Relaxed structures: W2TiS5Te

Biaxial strain was applied to W2TiS5Te in the (001) plane. Positive strain is tensile. Indices refer to the conventional cell of the ordered crystal (Cm). The atoms and the rest of the lattice relaxed, so that the only stress is the imposed one.

W2TiS5Te (Cm), relaxed in rev-vdW-DF2 (Quantum ESPRESSO):
{"group": "Cm", "cell": {"a": 15.95, "b": 3.278, "c": 7.391, "beta": 112.38}, "sites": [["S", "2a", 0.1035, 0.5, 0.9644], ["S", "2a", 0.1721, 0, 0.5698], ["S", "2a", 0.337, 0.5, 0.9203], ["S", "2a", 0.4459, 0.5, 0.6559], ["S", "2a", 0.497, 0, 0.2527], ["Te", "2a", 0.2857, 0, 0.2806], ["Ti", "2a", 0.3401, 0, 0.6869], ["W", "2a", 0.0014, 0, 0.0123], ["W", "2a", 0.1548, 0.5, 0.3136]]}

W2TiS5Te (Cm), -1% biaxial strain in the (001) plane, relaxed in HSE06+D3 (VASP):
{"group": "Cm", "cell": {"a": 15.897, "b": 3.215, "c": 7.502, "beta": 113.17}, "sites": [["S", "2a", 0.0036, 0.5, 0.754], ["S", "2a", 0.0536, 0, 0.3383], ["S", "2a", 0.1638, 0, 0.0839], ["S", "2a", 0.3281, 0.5, 0.4369], ["S", "2a", 0.3961, 0, 0.0299], ["Te", "2a", 0.2139, 0.5, 0.7122], ["Ti", "2a", 0.1583, 0.5, 0.3103], ["W", "2a", 0.3462, 0, 0.6891], ["W", "2a", 0.4991, 0.5, 0.9887]]}

W2TiS5Te (Cm), -1% biaxial strain in the (001) plane, relaxed in rev-vdW-DF2 (Quantum ESPRESSO):
{"group": "Cm", "cell": {"a": 15.79, "b": 3.245, "c": 7.423, "beta": 111.94}, "sites": [["S", "2a", 0.0046, 0.5, 0.7492], ["S", "2a", 0.0524, 0, 0.3424], ["S", "2a", 0.1649, 0, 0.0813], ["S", "2a", 0.3295, 0.5, 0.4317], ["S", "2a", 0.3945, 0, 0.0337], ["Te", "2a", 0.2123, 0.5, 0.7168], ["Ti", "2a", 0.1602, 0.5, 0.3134], ["W", "2a", 0.3454, 0, 0.6866], ["W", "2a", 0.4989, 0.5, 0.9884]]}

W2TiS5Te (Cm), -1% biaxial strain in the (001) plane, relaxed in r2SCAN+D3(BJ) (VASP):
{"group": "Cm", "cell": {"a": 15.788, "b": 3.242, "c": 7.425, "beta": 111.94}, "sites": [["S", "2a", 0.0044, 0.5, 0.7509], ["S", "2a", 0.0525, 0, 0.3409], ["S", "2a", 0.1643, 0, 0.082], ["S", "2a", 0.3292, 0.5, 0.4336], ["S", "2a", 0.395, 0, 0.0321], ["Te", "2a", 0.2132, 0.5, 0.7158], ["Ti", "2a", 0.1593, 0.5, 0.3123], ["W", "2a", 0.346, 0, 0.6877], ["W", "2a", 0.4988, 0.5, 0.9882]]}

W2TiS5Te (Cm), -0.5% biaxial strain in the (001) plane, relaxed in HSE06+D3 (VASP):
{"group": "Cm", "cell": {"a": 15.978, "b": 3.231, "c": 7.487, "beta": 113.39}, "sites": [["S", "2a", 0.1029, 0.5, 0.969], ["S", "2a", 0.1727, 0, 0.5638], ["S", "2a", 0.3371, 0.5, 0.917], ["S", "2a", 0.4456, 0.5, 0.6608], ["S", "2a", 0.4973, 0, 0.2469], ["Te", "2a", 0.2851, 0, 0.2865], ["Ti", "2a", 0.3418, 0, 0.6898], ["W", "2a", 0.0011, 0, 0.0117], ["W", "2a", 0.1539, 0.5, 0.311]]}

W2TiS5Te (Cm), -0.5% biaxial strain in the (001) plane, relaxed in rev-vdW-DF2 (Quantum ESPRESSO):
{"group": "Cm", "cell": {"a": 15.87, "b": 3.262, "c": 7.408, "beta": 112.16}, "sites": [["S", "2a", 0.0038, 0.5, 0.7483], ["S", "2a", 0.0532, 0, 0.3432], ["S", "2a", 0.1639, 0, 0.0805], ["S", "2a", 0.3287, 0.5, 0.431], ["S", "2a", 0.3955, 0, 0.0346], ["Te", "2a", 0.2133, 0.5, 0.718], ["Ti", "2a", 0.16, 0.5, 0.3133], ["W", "2a", 0.3453, 0, 0.6865], ["W", "2a", 0.4987, 0.5, 0.988]]}

W2TiS5Te (Cm), -0.5% biaxial strain in the (001) plane, relaxed in r2SCAN+D3(BJ) (VASP):
{"group": "Cm", "cell": {"a": 15.867, "b": 3.258, "c": 7.409, "beta": 112.17}, "sites": [["S", "2a", 0.0036, 0.5, 0.75], ["S", "2a", 0.0533, 0, 0.3417], ["S", "2a", 0.1634, 0, 0.0812], ["S", "2a", 0.3284, 0.5, 0.4328], ["S", "2a", 0.396, 0, 0.033], ["Te", "2a", 0.2142, 0.5, 0.7171], ["Ti", "2a", 0.1592, 0.5, 0.3122], ["W", "2a", 0.346, 0, 0.6876], ["W", "2a", 0.4986, 0.5, 0.9878]]}

W2TiS5Te (Cm), +0.5% biaxial strain in the (001) plane, relaxed in HSE06+D3 (VASP):
{"group": "Cm", "cell": {"a": 16.139, "b": 3.263, "c": 7.451, "beta": 113.82}, "sites": [["S", "2a", 0.001, 0.5, 0.7509], ["S", "2a", 0.0562, 0, 0.3412], ["S", "2a", 0.161, 0, 0.0809], ["S", "2a", 0.3257, 0.5, 0.4345], ["S", "2a", 0.3992, 0, 0.0333], ["Te", "2a", 0.2171, 0.5, 0.7164], ["Ti", "2a", 0.158, 0.5, 0.3099], ["W", "2a", 0.3459, 0, 0.6888], ["W", "2a", 0.4986, 0.5, 0.9876]]}

W2TiS5Te (Cm), +0.5% biaxial strain in the (001) plane, relaxed in rev-vdW-DF2 (Quantum ESPRESSO):
{"group": "Cm", "cell": {"a": 16.03, "b": 3.295, "c": 7.373, "beta": 112.61}, "sites": [["S", "2a", 0.1024, 0.5, 0.9633], ["S", "2a", 0.1729, 0, 0.5708], ["S", "2a", 0.338, 0.5, 0.9213], ["S", "2a", 0.4451, 0.5, 0.6548], ["S", "2a", 0.4978, 0, 0.2537], ["Te", "2a", 0.2846, 0, 0.2792], ["Ti", "2a", 0.3403, 0, 0.6871], ["W", "2a", 0.0015, 0, 0.0127], ["W", "2a", 0.1549, 0.5, 0.3137]]}

W2TiS5Te (Cm), +0.5% biaxial strain in the (001) plane, relaxed in r2SCAN+D3(BJ) (VASP):
{"group": "Cm", "cell": {"a": 16.027, "b": 3.291, "c": 7.372, "beta": 112.6}, "sites": [["S", "2a", 0.0019, 0.5, 0.7479], ["S", "2a", 0.055, 0, 0.3437], ["S", "2a", 0.1615, 0, 0.0793], ["S", "2a", 0.3267, 0.5, 0.431], ["S", "2a", 0.398, 0, 0.0352], ["Te", "2a", 0.2163, 0.5, 0.72], ["Ti", "2a", 0.159, 0.5, 0.3119], ["W", "2a", 0.3458, 0, 0.6873], ["W", "2a", 0.4984, 0.5, 0.9871]]}

W2TiS5Te (Cm), +1% biaxial strain in the (001) plane, relaxed in HSE06+D3 (VASP):
{"group": "Cm", "cell": {"a": 16.219, "b": 3.279, "c": 7.43, "beta": 114.03}, "sites": [["S", "2a", 0.0001, 0.5, 0.7497], ["S", "2a", 0.0571, 0, 0.3423], ["S", "2a", 0.16, 0, 0.0798], ["S", "2a", 0.3248, 0.5, 0.4334], ["S", "2a", 0.4002, 0, 0.0345], ["Te", "2a", 0.2182, 0.5, 0.718], ["Ti", "2a", 0.1579, 0.5, 0.3098], ["W", "2a", 0.3458, 0, 0.6887], ["W", "2a", 0.4984, 0.5, 0.9872]]}

W2TiS5Te (Cm), +1% biaxial strain in the (001) plane, relaxed in rev-vdW-DF2 (Quantum ESPRESSO):
{"group": "Cm", "cell": {"a": 16.11, "b": 3.311, "c": 7.352, "beta": 112.83}, "sites": [["S", "2a", 0.0013, 0.5, 0.7452], ["S", "2a", 0.0558, 0, 0.3463], ["S", "2a", 0.1611, 0, 0.0777], ["S", "2a", 0.3262, 0.5, 0.4282], ["S", "2a", 0.3986, 0, 0.0379], ["Te", "2a", 0.2166, 0.5, 0.7225], ["Ti", "2a", 0.1596, 0.5, 0.3127], ["W", "2a", 0.3451, 0, 0.6861], ["W", "2a", 0.4983, 0.5, 0.987]]}

W2TiS5Te (Cm), +1% biaxial strain in the (001) plane, relaxed in r2SCAN+D3(BJ) (VASP):
{"group": "Cm", "cell": {"a": 16.107, "b": 3.307, "c": 7.35, "beta": 112.82}, "sites": [["S", "2a", 0.0011, 0.5, 0.7467], ["S", "2a", 0.0559, 0, 0.3448], ["S", "2a", 0.1605, 0, 0.0782], ["S", "2a", 0.3259, 0.5, 0.43], ["S", "2a", 0.3991, 0, 0.0364], ["Te", "2a", 0.2174, 0.5, 0.7217], ["Ti", "2a", 0.1589, 0.5, 0.3118], ["W", "2a", 0.3457, 0, 0.6871], ["W", "2a", 0.4982, 0.5, 0.9868]]}

W2TiS5Te (Cm), +1% biaxial strain in the (001) plane, other dimensions held, relaxed in HSE06+D3 (VASP):
{"group": "Cm", "cell": {"a": 16.219, "b": 3.279, "c": 7.481, "beta": 113.8}, "sites": [["S", "2a", 0.1004, 0.5, 0.9675], ["S", "2a", 0.1747, 0, 0.5644], ["S", "2a", 0.3398, 0.5, 0.9189], ["S", "2a", 0.4435, 0.5, 0.6599], ["S", "2a", 0.4993, 0, 0.248], ["Te", "2a", 0.2822, 0, 0.284], ["Ti", "2a", 0.3422, 0, 0.6905], ["W", "2a", 0.0015, 0, 0.0125], ["W", "2a", 0.1538, 0.5, 0.3108]]}

W2TiS5Te (Cm), +1% biaxial strain in the (001) plane, other dimensions held, relaxed in rev-vdW-DF2 (Quantum ESPRESSO):
{"group": "Cm", "cell": {"a": 16.11, "b": 3.311, "c": 7.401, "beta": 112.58}, "sites": [["S", "2a", 0.0018, 0.5, 0.7473], ["S", "2a", 0.0553, 0, 0.344], ["S", "2a", 0.1613, 0, 0.0787], ["S", "2a", 0.3267, 0.5, 0.4305], ["S", "2a", 0.3981, 0, 0.0361], ["Te", "2a", 0.2161, 0.5, 0.7205], ["Ti", "2a", 0.1597, 0.5, 0.3125], ["W", "2a", 0.3453, 0, 0.6867], ["W", "2a", 0.4984, 0.5, 0.9872]]}

W2TiS5Te (Cm), +1% biaxial strain in the (001) plane, other dimensions held, relaxed in r2SCAN+D3(BJ) (VASP):
{"group": "Cm", "cell": {"a": 16.107, "b": 3.307, "c": 7.402, "beta": 112.59}, "sites": [["S", "2a", 0.0015, 0.5, 0.7488], ["S", "2a", 0.0553, 0, 0.3425], ["S", "2a", 0.1608, 0, 0.0793], ["S", "2a", 0.3264, 0.5, 0.4323], ["S", "2a", 0.3985, 0, 0.0345], ["Te", "2a", 0.2169, 0.5, 0.7197], ["Ti", "2a", 0.1589, 0.5, 0.3116], ["W", "2a", 0.3459, 0, 0.6877], ["W", "2a", 0.4983, 0.5, 0.987]]}
